Relaxed structures: Pd2AuAgSn4

A uniaxial stress strained Pd2AuAgSn4 along [0001]. Positive strain is tensile. The atoms and the rest of the lattice relaxed, so that the only stress is the imposed one.

Pd2AuAgSn4 (P-3m1), relaxed in OFR2 (VASP):
{"group": "P-3m1", "cell": {"a": 4.16, "c": 11.225}, "sites": [["Ag", "1a", 0, 0, 0], ["Au", "1b", 0, 0, 0.5], ["Pd", "2c", 0, 0, 0.2495], ["Sn", "2d", "1/3", "2/3", 0.1361], ["Sn", "2d", "1/3", "2/3", 0.6318]]}

Pd2AuAgSn4 (P-3m1), relaxed in SCAN (VASP):
{"group": "P-3m1", "cell": {"a": 4.153, "c": 11.21}, "sites": [["Ag", "1a", 0, 0, 0], ["Au", "1b", 0, 0, 0.5], ["Pd", "2c", 0, 0, 0.2499], ["Sn", "2d", "1/3", "2/3", 0.1382], ["Sn", "2d", "1/3", "2/3", 0.6291]]}

Pd2AuAgSn4 (P-3m1), relaxed in HSE12 (our DFT code):
{"group": "P-3m1", "cell": {"a": 4.148, "c": 11.438}, "sites": [["Ag", "1a", 0, 0, 0], ["Au", "1b", 0, 0, 0.5], ["Pd", "2c", 0, 0, 0.2506], ["Sn", "2d", "1/3", "2/3", 0.1389], ["Sn", "2d", "1/3", "2/3", 0.6325]]}

Pd2AuAgSn4 (P-3m1), +0.5% uniaxial strain along [0001], relaxed in r2SCAN (our DFT code):
{"group": "P-3m1", "cell": {"a": 4.175, "c": 11.368}, "sites": [["Ag", "1a", 0, 0, 0], ["Au", "1b", 0, 0, 0.5], ["Pd", "2c", 0, 0, 0.2496], ["Sn", "2d", "1/3", "2/3", 0.137], ["Sn", "2d", "1/3", "2/3", 0.6318]]}

Pd2AuAgSn4 (P-3m1), +0.5% uniaxial strain along [0001], relaxed in PBEsol (our DFT code):
{"group": "P-3m1", "cell": {"a": 4.152, "c": 11.246}, "sites": [["Ag", "1a", 0, 0, 0], ["Au", "1b", 0, 0, 0.5], ["Pd", "2c", 0, 0, 0.2495], ["Sn", "2d", "1/3", "2/3", 0.1354], ["Sn", "2d", "1/3", "2/3", 0.6322]]}

Pd2AuAgSn4 (P-3m1), +0.5% uniaxial strain along [0001], relaxed in OFR2 (VASP):
{"group": "P-3m1", "cell": {"a": 4.152, "c": 11.282}, "sites": [["Ag", "1a", 0, 0, 0], ["Au", "1b", 0, 0, 0.5], ["Pd", "2c", 0, 0, 0.2495], ["Sn", "2d", "1/3", "2/3", 0.1361], ["Sn", "2d", "1/3", "2/3", 0.6317]]}

Pd2AuAgSn4 (P-3m1), +0.5% uniaxial strain along [0001], relaxed in HSE06 (our DFT code):
{"group": "P-3m1", "cell": {"a": 4.15, "c": 11.499}, "sites": [["Ag", "1a", 0, 0, 0], ["Au", "1b", 0, 0, 0.5], ["Pd", "2c", 0, 0, 0.2506], ["Sn", "2d", "1/3", "2/3", 0.1388], ["Sn", "2d", "1/3", "2/3", 0.6324]]}

Pd2AuAgSn4 (P-3m1), +0.5% uniaxial strain along [0001], relaxed in HSE12 (our DFT code):
{"group": "P-3m1", "cell": {"a": 4.141, "c": 11.496}, "sites": [["Ag", "1a", 0, 0, 0], ["Au", "1b", 0, 0, 0.5], ["Pd", "2c", 0, 0, 0.2507], ["Sn", "2d", "1/3", "2/3", 0.1391], ["Sn", "2d", "1/3", "2/3", 0.6324]]}

Pd2AuAgSn4 (P-3m1), +1% uniaxial strain along [0001], relaxed in r2SCAN (our DFT code):
{"group": "P-3m1", "cell": {"a": 4.168, "c": 11.425}, "sites": [["Ag", "1a", 0, 0, 0], ["Au", "1b", 0, 0, 0.5], ["Pd", "2c", 0, 0, 0.2497], ["Sn", "2d", "1/3", "2/3", 0.137], ["Sn", "2d", "1/3", "2/3", 0.6316]]}

Pd2AuAgSn4 (P-3m1), +1% uniaxial strain along [0001], relaxed in PBEsol (our DFT code):
{"group": "P-3m1", "cell": {"a": 4.145, "c": 11.302}, "sites": [["Ag", "1a", 0, 0, 0], ["Au", "1b", 0, 0, 0.5], ["Pd", "2c", 0, 0, 0.2495], ["Sn", "2d", "1/3", "2/3", 0.1354], ["Sn", "2d", "1/3", "2/3", 0.6321]]}

Pd2AuAgSn4 (P-3m1), +1% uniaxial strain along [0001], relaxed in OFR2 (VASP):
{"group": "P-3m1", "cell": {"a": 4.145, "c": 11.338}, "sites": [["Ag", "1a", 0, 0, 0], ["Au", "1b", 0, 0, 0.5], ["Pd", "2c", 0, 0, 0.2496], ["Sn", "2d", "1/3", "2/3", 0.1361], ["Sn", "2d", "1/3", "2/3", 0.6315]]}

Pd2AuAgSn4 (P-3m1), +1% uniaxial strain along [0001], relaxed in HSE06 (our DFT code):
{"group": "P-3m1", "cell": {"a": 4.144, "c": 11.556}, "sites": [["Ag", "1a", 0, 0, 0], ["Au", "1b", 0, 0, 0.5], ["Pd", "2c", 0, 0, 0.2507], ["Sn", "2d", "1/3", "2/3", 0.139], ["Sn", "2d", "1/3", "2/3", 0.6322]]}

Pd2AuAgSn4 (P-3m1), +1% uniaxial strain along [0001], relaxed in HSE12 (our DFT code):
{"group": "P-3m1", "cell": {"a": 4.135, "c": 11.553}, "sites": [["Ag", "1a", 0, 0, 0], ["Au", "1b", 0, 0, 0.5], ["Pd", "2c", 0, 0, 0.2508], ["Sn", "2d", "1/3", "2/3", 0.1392], ["Sn", "2d", "1/3", "2/3", 0.6322]]}

Pd2AuAgSn4 (P-3m1), +1.5% uniaxial strain along [0001], relaxed in r2SCAN (our DFT code):
{"group": "P-3m1", "cell": {"a": 4.161, "c": 11.481}, "sites": [["Ag", "1a", 0, 0, 0], ["Au", "1b", 0, 0, 0.5], ["Pd", "2c", 0, 0, 0.2497], ["Sn", "2d", "1/3", "2/3", 0.1371], ["Sn", "2d", "1/3", "2/3", 0.6315]]}

Pd2AuAgSn4 (P-3m1), +1.5% uniaxial strain along [0001], relaxed in PBEsol (our DFT code):
{"group": "P-3m1", "cell": {"a": 4.138, "c": 11.358}, "sites": [["Ag", "1a", 0, 0, 0], ["Au", "1b", 0, 0, 0.5], ["Pd", "2c", 0, 0, 0.2495], ["Sn", "2d", "1/3", "2/3", 0.1354], ["Sn", "2d", "1/3", "2/3", 0.6321]]}

Pd2AuAgSn4 (P-3m1), +1.5% uniaxial strain along [0001], relaxed in OFR2 (VASP):
{"group": "P-3m1", "cell": {"a": 4.137, "c": 11.394}, "sites": [["Ag", "1a", 0, 0, 0], ["Au", "1b", 0, 0, 0.5], ["Pd", "2c", 0, 0, 0.2496], ["Sn", "2d", "1/3", "2/3", 0.1361], ["Sn", "2d", "1/3", "2/3", 0.6314]]}

Pd2AuAgSn4 (P-3m1), +1.5% uniaxial strain along [0001], relaxed in SCAN (VASP):
{"group": "P-3m1", "cell": {"a": 4.133, "c": 11.378}, "sites": [["Ag", "1a", 0, 0, 0], ["Au", "1b", 0, 0, 0.5], ["Pd", "2c", 0, 0, 0.2501], ["Sn", "2d", "1/3", "2/3", 0.1383], ["Sn", "2d", "1/3", "2/3", 0.6285]]}

Pd2AuAgSn4 (P-3m1), +1.5% uniaxial strain along [0001], relaxed in HSE06 (our DFT code):
{"group": "P-3m1", "cell": {"a": 4.138, "c": 11.614}, "sites": [["Ag", "1a", 0, 0, 0], ["Au", "1b", 0, 0, 0.5], ["Pd", "2c", 0, 0, 0.2508], ["Sn", "2d", "1/3", "2/3", 0.1392], ["Sn", "2d", "1/3", "2/3", 0.6321]]}

Pd2AuAgSn4 (P-3m1), +1.5% uniaxial strain along [0001], relaxed in HSE12 (our DFT code):
{"group": "P-3m1", "cell": {"a": 4.129, "c": 11.611}, "sites": [["Ag", "1a", 0, 0, 0], ["Au", "1b", 0, 0, 0.5], ["Pd", "2c", 0, 0, 0.251], ["Sn", "2d", "1/3", "2/3", 0.1394], ["Sn", "2d", "1/3", "2/3", 0.632]]}

Pd2AuAgSn4 (P-3m1), +1.5% uniaxial strain along [0001], other dimensions held, relaxed in r2SCAN (our DFT code):
{"group": "P-3m1", "cell": {"a": 4.183, "c": 11.481}, "sites": [["Ag", "1a", 0, 0, 0], ["Au", "1b", 0, 0, 0.5], ["Pd", "2c", 0, 0, 0.2498], ["Sn", "2d", "1/3", "2/3", 0.1376], ["Sn", "2d", "1/3", "2/3", 0.6316]]}

Pd2AuAgSn4 (P-3m1), +1.5% uniaxial strain along [0001], other dimensions held, relaxed in PBEsol (our DFT code):
{"group": "P-3m1", "cell": {"a": 4.16, "c": 11.358}, "sites": [["Ag", "1a", 0, 0, 0], ["Au", "1b", 0, 0, 0.5], ["Pd", "2c", 0, 0, 0.2496], ["Sn", "2d", "1/3", "2/3", 0.1359], ["Sn", "2d", "1/3", "2/3", 0.6321]]}

Pd2AuAgSn4 (P-3m1), +1.5% uniaxial strain along [0001], other dimensions held, relaxed in OFR2 (VASP):
{"group": "P-3m1", "cell": {"a": 4.16, "c": 11.394}, "sites": [["Ag", "1a", 0, 0, 0], ["Au", "1b", 0, 0, 0.5], ["Pd", "2c", 0, 0, 0.2497], ["Sn", "2d", "1/3", "2/3", 0.1365], ["Sn", "2d", "1/3", "2/3", 0.6315]]}

Pd2AuAgSn4 (P-3m1), +1.5% uniaxial strain along [0001], other dimensions held, relaxed in HSE06 (our DFT code):
{"group": "P-3m1", "cell": {"a": 4.156, "c": 11.614}, "sites": [["Ag", "1a", 0, 0, 0], ["Au", "1b", 0, 0, 0.5], ["Pd", "2c", 0, 0, 0.2509], ["Sn", "2d", "1/3", "2/3", 0.1396], ["Sn", "2d", "1/3", "2/3", 0.6322]]}

Pd2AuAgSn4 (P-3m1), +1.5% uniaxial strain along [0001], other dimensions held, relaxed in HSE12 (our DFT code):
{"group": "P-3m1", "cell": {"a": 4.148, "c": 11.611}, "sites": [["Ag", "1a", 0, 0, 0], ["Au", "1b", 0, 0, 0.5], ["Pd", "2c", 0, 0, 0.251], ["Sn", "2d", "1/3", "2/3", 0.1398], ["Sn", "2d", "1/3", "2/3", 0.6321]]}
